Relaxed structures: PtAg3

In PtAg3, one Ag atom in 24 was replaced by Ca, Sc or Re. All runs used one cell of 32 atoms, in which the atoms and the lattice relaxed.

Ca substituting for Ag in PtAg3 (Pm-3m), 1 in 24, relaxed in r2SCAN:
{"group": "P4/mmm", "cell": {"a": 8.136, "c": 8.141}, "sites": [["Ag", "1b", 0, 0, 0.5], ["Ag", "1c", 0.5, 0.5, 0], ["Ag", "1d", 0.5, 0.5, 0.5], ["Ag", "2e", 0, 0.5, 0.5], ["Ag", "2f", 0, 0.5, 0], ["Ag", "8s", 0, 0.2546, 0.2556], ["Ag", "8t", 0.251, 0.5, 0.2503], ["Ca", "1a", 0, 0, 0], ["Pt", "4j", 0.2511, 0.2511, 0], ["Pt", "4k", 0.2511, 0.2511, 0.5]]}

Ca substituting for Ag in PtAg3 (Pm-3m), 1 in 24, relaxed in PBEsol:
{"group": "P4/mmm", "cell": {"a": 8.044, "c": 8.066}, "sites": [["Ag", "1b", 0, 0, 0.5], ["Ag", "1c", 0.5, 0.5, 0], ["Ag", "1d", 0.5, 0.5, 0.5], ["Ag", "2e", 0, 0.5, 0.5], ["Ag", "2f", 0, 0.5, 0], ["Ag", "8s", 0, 0.2543, 0.255], ["Ag", "8t", 0.2509, 0.5, 0.2506], ["Ca", "1a", 0, 0, 0], ["Pt", "4j", 0.2516, 0.2516, 0], ["Pt", "4k", 0.2509, 0.2509, 0.5]]}

Sc substituting for Ag in PtAg3 (Pm-3m), 1 in 24, relaxed in r2SCAN:
{"group": "P4/mmm", "cell": {"a": 8.04, "c": 8.261}, "sites": [["Ag", "1b", 0, 0, 0.5], ["Ag", "1c", 0.5, 0.5, 0], ["Ag", "1d", 0.5, 0.5, 0.5], ["Ag", "2e", 0, 0.5, 0.5], ["Ag", "2f", 0, 0.5, 0], ["Ag", "8s", 0, 0.2516, 0.2557], ["Ag", "8t", 0.2509, 0.5, 0.2475], ["Pt", "4j", 0.2405, 0.2405, 0], ["Pt", "4k", 0.2518, 0.2518, 0.5], ["Sc", "1a", 0, 0, 0]]}

Sc substituting for Ag in PtAg3 (Pm-3m), 1 in 24, relaxed in PBEsol:
{"group": "P4/mmm", "cell": {"a": 7.965, "c": 8.151}, "sites": [["Ag", "1b", 0, 0, 0.5], ["Ag", "1c", 0.5, 0.5, 0], ["Ag", "1d", 0.5, 0.5, 0.5], ["Ag", "2e", 0, 0.5, 0.5], ["Ag", "2f", 0, 0.5, 0], ["Ag", "8s", 0, 0.2514, 0.2548], ["Ag", "8t", 0.2508, 0.5, 0.2481], ["Pt", "4j", 0.2425, 0.2425, 0], ["Pt", "4k", 0.2515, 0.2515, 0.5], ["Sc", "1a", 0, 0, 0]]}

Re substituting for Ag in PtAg3 (Pm-3m), 1 in 24, relaxed in r2SCAN:
{"group": "P4/mmm", "cell": {"a": 8.0, "c": 8.292}, "sites": [["Ag", "1b", 0, 0, 0.5], ["Ag", "1c", 0.5, 0.5, 0], ["Ag", "1d", 0.5, 0.5, 0.5], ["Ag", "2e", 0, 0.5, 0.5], ["Ag", "2f", 0, 0.5, 0], ["Ag", "8s", 0, 0.2489, 0.2571], ["Ag", "8t", 0.2505, 0.5, 0.2451], ["Pt", "4j", 0.2311, 0.2311, 0], ["Pt", "4k", 0.2534, 0.2534, 0.5], ["Re", "1a", 0, 0, 0]]}

Re substituting for Ag in PtAg3 (Pm-3m), 1 in 24, relaxed in PBEsol:
{"group": "P4/mmm", "cell": {"a": 7.931, "c": 8.166}, "sites": [["Ag", "1b", 0, 0, 0.5], ["Ag", "1c", 0.5, 0.5, 0], ["Ag", "1d", 0.5, 0.5, 0.5], ["Ag", "2e", 0, 0.5, 0.5], ["Ag", "2f", 0, 0.5, 0], ["Ag", "8s", 0, 0.2486, 0.2558], ["Ag", "8t", 0.2504, 0.5, 0.2457], ["Pt", "4j", 0.2341, 0.2341, 0], ["Pt", "4k", 0.2531, 0.2531, 0.5], ["Re", "1a", 0, 0, 0]]}

Re substituting for Ag in PtAg3 (Pm-3m), 1 in 24, relaxed in r2SCAN+SOC:
{"group": "P4/mmm", "cell": {"a": 7.998, "c": 8.278}, "sites": [["Ag", "1b", 0, 0, 0.5], ["Ag", "1c", 0.5, 0.5, 0], ["Ag", "1d", 0.5, 0.5, 0.5], ["Ag", "2e", 0, 0.5, 0.5], ["Ag", "2f", 0, 0.5, 0], ["Ag", "8s", 0, 0.2489, 0.2571], ["Ag", "8t", 0.2505, 0.5, 0.2453], ["Pt", "4j", 0.2316, 0.2316, 0], ["Pt", "4k", 0.2534, 0.2534, 0.5], ["Re", "1a", 0, 0, 0]]}
